Relaxed structures: RuAl

In RuAl, every Al atom was replaced by Ag or Pt. Each began in the structure of RuAl, and the atoms and the lattice relaxed within its symmetry.

RuAl (Pm-3m), relaxed in r2SCAN-L (VASP):
{"group": "Pm-3m", "cell": {"a": 2.992}, "sites": [["Al", "1b", 0.5, 0.5, 0.5], ["Ru", "1a", 0, 0, 0]]}

RuAl (Pm-3m), relaxed in MS2 (GPAW):
{"group": "Pm-3m", "cell": {"a": 2.985}, "sites": [["Al", "1b", 0.5, 0.5, 0.5], ["Ru", "1a", 0, 0, 0]]}

RuAg (Pm-3m), unstable to distortion according to a learned potential, relaxed in r2SCAN (VASP):
{"group": "Pm-3m", "cell": {"a": 3.129}, "sites": [["Ag", "1b", 0.5, 0.5, 0.5], ["Ru", "1a", 0, 0, 0]]}

RuAg (Pm-3m), unstable to distortion according to a learned potential, relaxed in LDA (GPAW):
{"group": "Pm-3m", "cell": {"a": 3.075}, "sites": [["Ag", "1b", 0.5, 0.5, 0.5], ["Ru", "1a", 0, 0, 0]]}

RuAg (Pm-3m), unstable to distortion according to a learned potential, relaxed in r2SCAN-L (VASP):
{"group": "Pm-3m", "cell": {"a": 3.149}, "sites": [["Ag", "1b", 0.5, 0.5, 0.5], ["Ru", "1a", 0, 0, 0]]}

RuAg (Pm-3m), unstable to distortion according to a learned potential, relaxed in MS2 (GPAW):
{"group": "Pm-3m", "cell": {"a": 3.106}, "sites": [["Ag", "1b", 0.5, 0.5, 0.5], ["Ru", "1a", 0, 0, 0]]}

RuAg (Pm-3m), unstable to distortion according to a learned potential, relaxed in HSE06 (VASP):
{"group": "Pm-3m", "cell": {"a": 3.12}, "sites": [["Ag", "1b", 0.5, 0.5, 0.5], ["Ru", "1a", 0, 0, 0]]}

RuAg (Pm-3m), unstable to distortion according to a learned potential, relaxed in optB88-vdW (SIESTA):
{"group": "Pm-3m", "cell": {"a": 3.162}, "sites": [["Ag", "1b", 0.5, 0.5, 0.5], ["Ru", "1a", 0, 0, 0]]}

RuPt (Pm-3m), unstable to distortion according to a learned potential, relaxed in r2SCAN (VASP):
{"group": "Pm-3m", "cell": {"a": 3.092}, "sites": [["Pt", "1b", 0.5, 0.5, 0.5], ["Ru", "1a", 0, 0, 0]]}

RuPt (Pm-3m), unstable to distortion according to a learned potential, relaxed in PBEsol (VASP):
{"group": "Pm-3m", "cell": {"a": 3.073}, "sites": [["Pt", "1b", 0.5, 0.5, 0.5], ["Ru", "1a", 0, 0, 0]]}

RuPt (Pm-3m), unstable to distortion according to a learned potential, relaxed in LDA (GPAW):
{"group": "Pm-3m", "cell": {"a": 3.051}, "sites": [["Pt", "1b", 0.5, 0.5, 0.5], ["Ru", "1a", 0, 0, 0]]}

RuPt (Pm-3m), unstable to distortion according to a learned potential, relaxed in r2SCAN-L (VASP):
{"group": "Pm-3m", "cell": {"a": 3.112}, "sites": [["Pt", "1b", 0.5, 0.5, 0.5], ["Ru", "1a", 0, 0, 0]]}

RuPt (Pm-3m), unstable to distortion according to a learned potential, relaxed in MS2 (GPAW):
{"group": "Pm-3m", "cell": {"a": 3.071}, "sites": [["Pt", "1b", 0.5, 0.5, 0.5], ["Ru", "1a", 0, 0, 0]]}

RuPt (Pm-3m), unstable to distortion according to a learned potential, relaxed in HSE06 (VASP):
{"group": "Pm-3m", "cell": {"a": 3.072}, "sites": [["Pt", "1b", 0.5, 0.5, 0.5], ["Ru", "1a", 0, 0, 0]]}

RuPt (Pm-3m), unstable to distortion according to a learned potential, relaxed in optB88-vdW (SIESTA):
{"group": "Pm-3m", "cell": {"a": 3.121}, "sites": [["Pt", "1b", 0.5, 0.5, 0.5], ["Ru", "1a", 0, 0, 0]]}

RuPt (Pm-3m), held on the lattice of RuAl, relaxed in r2SCAN (VASP):
{"group": "Pm-3m", "cell": {"a": 2.982}, "sites": [["Pt", "1b", 0.5, 0.5, 0.5], ["Ru", "1a", 0, 0, 0]]}

RuPt (Pm-3m), held on the lattice of RuAl, relaxed in PBEsol (VASP):
{"group": "Pm-3m", "cell": {"a": 2.976}, "sites": [["Pt", "1b", 0.5, 0.5, 0.5], ["Ru", "1a", 0, 0, 0]]}

RuPt (Pm-3m), held on the lattice of RuAl, relaxed in LDA (GPAW):
{"group": "Pm-3m", "cell": {"a": 2.957}, "sites": [["Pt", "1b", 0.5, 0.5, 0.5], ["Ru", "1a", 0, 0, 0]]}

RuPt (Pm-3m), held on the lattice of RuAl, relaxed in r2SCAN-L (VASP):
{"group": "Pm-3m", "cell": {"a": 2.992}, "sites": [["Pt", "1b", 0.5, 0.5, 0.5], ["Ru", "1a", 0, 0, 0]]}

RuPt (Pm-3m), held on the lattice of RuAl, relaxed in MS2 (GPAW):
{"group": "Pm-3m", "cell": {"a": 2.985}, "sites": [["Pt", "1b", 0.5, 0.5, 0.5], ["Ru", "1a", 0, 0, 0]]}

RuPt (Pm-3m), held on the lattice of RuAl, relaxed in HSE06 (VASP):
{"group": "Pm-3m", "cell": {"a": 2.972}, "sites": [["Pt", "1b", 0.5, 0.5, 0.5], ["Ru", "1a", 0, 0, 0]]}

RuPt (Pm-3m), held on the lattice of RuAl, relaxed in optB88-vdW (SIESTA):
{"group": "Pm-3m", "cell": {"a": 3.017}, "sites": [["Pt", "1b", 0.5, 0.5, 0.5], ["Ru", "1a", 0, 0, 0]]}
